Tetragonal BeZnSiGeAs4 from first principles

This crystal was modelled from BeZnGe2As4 (I-4) by replacing 50% of the Ge by Si in an ordered pattern.

We optimised the atoms and lattice with plane-wave PBEsol in VASP, keeping the symmetry. For comparison we relaxed it with the hybrid HSE06 (VASP) and the machine-learned potential PET-MAD-S 1.6.

Computing times, on virtual CPUs of a shared Intel Xeon server
Method | k-points | One run
PBEsol (VASP) | 6×6×6 | not given
r2SCAN (GPAW) | 6×6×6 | 3.8 min on 2 CPUs
HSE06 (VASP) | 3×3×3 | not given
Hartree-Fock (VASP) | 3×3×3 | not given
PET-MAD-S 1.6 | n/a | under 1 s on 1 CPU
One run is the wall time to compute the 8-atom cell from scratch, at fixed geometry with those k-points, plus any analysis of its bands, orbitals and charges, which differs between methods. Semilocal runs correct the energies, forces and stresses of HSE06 (VASP) and Hartree-Fock (VASP) for a coarse k-mesh, and a single run's time leaves them out.

The HSE06 k-mesh is coarse, which can put its gap about 0.05 eV off.

The crystal is tetragonal (I-4). Its primitive cell in POSCAR format:
BeZnSiGeAs4
1.0
-2.7416 2.7416 5.4671
2.7416 -2.7416 5.4671
2.7416 2.7416 -5.4671
Be Zn Si Ge As
1 1 1 1 4
Direct
0 0 0
0.25 0.75 0.5
0.5 0.5 0
0.75 0.25 0.5
0.8775 0.3598 0.0028
0.6402 0.643 0.5177
0.357 0.8747 0.9972
0.1253 0.1225 0.4823

Be has 4 As at 2.27 Å; Zn has 4 As at 2.41 Å; Si has 4 As at 2.38 Å.

At 0 K, PBEsol finds no imaginary vibration at the zone centre.

Band gap (eV): PBEsol gives 0.59, HSE06 gives 1.38
Formation energy (eV/atom): PBEsol gives −0.151, HSE06 gives −0.265, PET-MAD-S 1.6 gives −0.254
Volume per atom (Å³): PBEsol gives 20.55, HSE06 gives 20.67, PET-MAD-S 1.6 gives 20.72
Bulk modulus (GPa): PBEsol gives 75, PET-MAD-S 1.6 gives 71
Harmonic-mean electron mass (m_e): PBEsol gives 0.304, HSE06 gives 0.311
Harmonic-mean hole mass (m_e): PBEsol gives 0.16, HSE06 gives 0.20

In PBEsol the gap is indirect; the valence edge is mainly As p; the conduction edge is mainly As p and Ge s. Hartree-Fock typically makes a semiconductor's gap 5.9 eV too wide. Hartree-Fock in the program VASP disagrees on the band gap, giving 6.92 eV. GAM in the program VASP disagrees on the formation energy, giving 0.028 eV/atom.